Relaxed structures: Li4Fe3NiO8

In Li4Fe3NiO8, every Fe atom was replaced by Cr, Mn, Co or Ru. Each began in the structure of Li4Fe3NiO8, and the atoms and the lattice relaxed within its symmetry.

Li4Fe3NiO8 (R-3m), spin-polarized, relaxed in r2SCAN (VASP) (doubtful):
{"group": "R-3m", "cell": {"a": 5.834, "c": 14.459}, "sites": [["Fe", "9e", 0, 0.5, 0], ["Li", "3b", 0, 0, 0.5], ["Li", "9d", 0, 0.5, 0.5], ["Ni", "3a", 0, 0, 0], ["O", "6c", 0, 0, 0.2549], ["O", "18h", 0.0017, 0.5009, 0.7428]]}

Li4Fe3NiO8 (R-3m), spin-polarized, relaxed in LDA (SIESTA):
{"group": "R-3m", "cell": {"a": 5.581, "c": 13.816}, "sites": [["Fe", "9e", 0, 0.5, 0], ["Li", "3b", 0, 0, 0.5], ["Li", "9d", 0, 0.5, 0.5], ["Ni", "3a", 0, 0, 0], ["O", "6c", 0, 0, 0.2579], ["O", "18h", 0.0079, 0.504, 0.2585]]}

Li4Cr3NiO8 (R-3m), spin-polarized, not the ground state, relaxed in LDA (SIESTA):
{"group": "R-3m", "cell": {"a": 5.702, "c": 14.006}, "sites": [["Cr", "9e", 0, 0.5, 0], ["Li", "3b", 0, 0, 0.5], ["Li", "9d", 0, 0.5, 0.5], ["Ni", "3a", 0, 0, 0], ["O", "6c", 0, 0, 0.2575], ["O", "18h", 0.0097, 0.5049, 0.2569]]}

Li4Mn3NiO8 (R-3m), spin-polarized, not the ground state, unstable to distortion according to a learned potential, relaxed in LDA (SIESTA):
{"group": "R-3m", "cell": {"a": 5.593, "c": 14.086}, "sites": [["Li", "3b", 0, 0, 0.5], ["Li", "9d", 0, 0.5, 0.5], ["Mn", "9e", 0, 0.5, 0], ["Ni", "3a", 0, 0, 0], ["O", "6c", 0, 0, 0.2579], ["O", "18h", 0.0139, 0.507, 0.256]]}

Li4Co3NiO8 (R-3m), spin-polarized, relaxed in PBEsol (VASP):
{"group": "R-3m", "cell": {"a": 5.651, "c": 13.851}, "sites": [["Co", "9e", 0, 0.5, 0], ["Li", "3b", 0, 0, 0.5], ["Li", "9d", 0, 0.5, 0.5], ["Ni", "3a", 0, 0, 0], ["O", "6c", 0, 0, 0.2615], ["O", "18h", 0.0077, 0.5038, 0.2601]]}

Li4Co3NiO8 (R-3m), spin-polarized, relaxed in LDA (SIESTA):
{"group": "R-3m", "cell": {"a": 5.606, "c": 13.62}, "sites": [["Co", "9e", 0, 0.5, 0], ["Li", "3b", 0, 0, 0.5], ["Li", "9d", 0, 0.5, 0.5], ["Ni", "3a", 0, 0, 0], ["O", "6c", 0, 0, 0.2609], ["O", "18h", 0.0076, 0.5038, 0.2594]]}

Li4Ru3NiO8 (R-3m), spin-polarized, relaxed in r2SCAN (GPAW):
{"group": "R-3m", "cell": {"a": 5.883, "c": 14.746}, "sites": [["Li", "3b", 0, 0, 0.5], ["Li", "9d", 0, 0.5, 0.5], ["Ni", "3a", 0, 0, 0], ["O", "6c", 0, 0, 0.2529], ["O", "18h", 0.0033, 0.5017, 0.2547], ["Ru", "9e", 0, 0.5, 0]]}

Li4Ru3NiO8 (R-3m), spin-polarized, relaxed in LDA (SIESTA) (doubtful):
{"group": "R-3m", "cell": {"a": 5.669, "c": 14.763}, "sites": [["Li", "3b", 0, 0, 0.5], ["Li", "9d", 0, 0.5, 0.5], ["Ni", "3a", 0, 0, 0], ["O", "6c", 0, 0, 0.2489], ["O", "18h", 0.0018, 0.5009, 0.7482], ["Ru", "9e", 0, 0.5, 0]]}
